Relaxed structures: InGa3As3P

In InGa3As3P, a fraction x of the P atoms was replaced by Bi. Every composition used one cell of 16 atoms with 2 of these sites, and the atoms and the lattice relaxed.

InGa3As3P (Cm), relaxed in r2SCAN (VASP):
{"group": "Cm", "cell": {"a": 7.013, "b": 4.05, "c": 13.441, "beta": 100.02}, "sites": [["As", "2a", 0.0636, 0.5, 0.6911], ["As", "2a", 0.3125, 0, 0.9372], ["As", "2a", 0.315, 0.5, 0.4449], ["Ga", "2a", 0.0019, 0.5, 0.5057], ["Ga", "2a", 0.2504, 0, 0.7519], ["Ga", "2a", 0.4993, 0.5, 0.998], ["In", "2a", 0.2486, 0.5, 0.2455], ["P", "2a", 0.0587, 0, 0.1758]]}

InGa3As3P (Cm), relaxed in PBEsol (VASP):
{"group": "Cm", "cell": {"a": 6.999, "b": 4.042, "c": 13.413, "beta": 100.03}, "sites": [["As", "2a", 0.185, 0, 0.5554], ["As", "2a", 0.1877, 0.5, 0.0626], ["As", "2a", 0.4363, 0, 0.3089], ["Ga", "2a", 0.0009, 0, 0.0019], ["Ga", "2a", 0.2494, 0.5, 0.2481], ["Ga", "2a", 0.498, 0, 0.4946], ["In", "2a", 0.2515, 0, 0.7546], ["P", "2a", 0.4413, 0.5, 0.824]]}

In2Ga6As6BiP (Pm), relaxed in PBEsol (VASP):
{"group": "Pm", "cell": {"a": 7.149, "b": 4.089, "c": 13.732, "beta": 99.86}, "sites": [["As", "1a", 0.3158, 0, 0.9315], ["As", "1a", 0.5645, 0, 0.6915], ["As", "1a", 0.8114, 0, 0.4491], ["As", "1b", 0.0629, 0.5, 0.691], ["As", "1b", 0.3208, 0.5, 0.4554], ["As", "1b", 0.8033, 0.5, 0.9292], ["Bi", "1a", 0.0555, 0, 0.1719], ["Ga", "1a", 0.2526, 0, 0.7483], ["Ga", "1a", 0.5052, 0, 0.5118], ["Ga", "1a", 0.9944, 0, 0.9753], ["Ga", "1b", 0.0001, 0.5, 0.5071], ["Ga", "1b", 0.496, 0.5, 0.9976], ["Ga", "1b", 0.7472, 0.5, 0.7479], ["In", "1a", 0.7288, 0, 0.2539], ["In", "1b", 0.2817, 0.5, 0.2633], ["P", "1b", 0.5598, 0.5, 0.1753]]}

InGa3As3Bi (Cm), relaxed in r2SCAN (VASP):
{"group": "Cm", "cell": {"a": 7.205, "b": 4.172, "c": 14.205, "beta": 99.55}, "sites": [["As", "2a", 0.179, 0, 0.5395], ["As", "2a", 0.1951, 0.5, 0.0786], ["As", "2a", 0.4368, 0, 0.3092], ["Bi", "2a", 0.4396, 0.5, 0.8294], ["Ga", "2a", 0.0118, 0, 0.0261], ["Ga", "2a", 0.2529, 0.5, 0.2555], ["Ga", "2a", 0.495, 0, 0.4853], ["In", "2a", 0.2397, 0, 0.7265]]}

InGa3As3Bi (Cm), relaxed in PBEsol (VASP):
{"group": "Cm", "cell": {"a": 7.156, "b": 4.153, "c": 14.259, "beta": 99.61}, "sites": [["As", "2a", 0.1792, 0, 0.5389], ["As", "2a", 0.1932, 0.5, 0.0793], ["As", "2a", 0.4366, 0, 0.3093], ["Bi", "2a", 0.4422, 0.5, 0.8304], ["Ga", "2a", 0.0098, 0, 0.0271], ["Ga", "2a", 0.2527, 0.5, 0.2556], ["Ga", "2a", 0.4951, 0, 0.4847], ["In", "2a", 0.2414, 0, 0.7247]]}
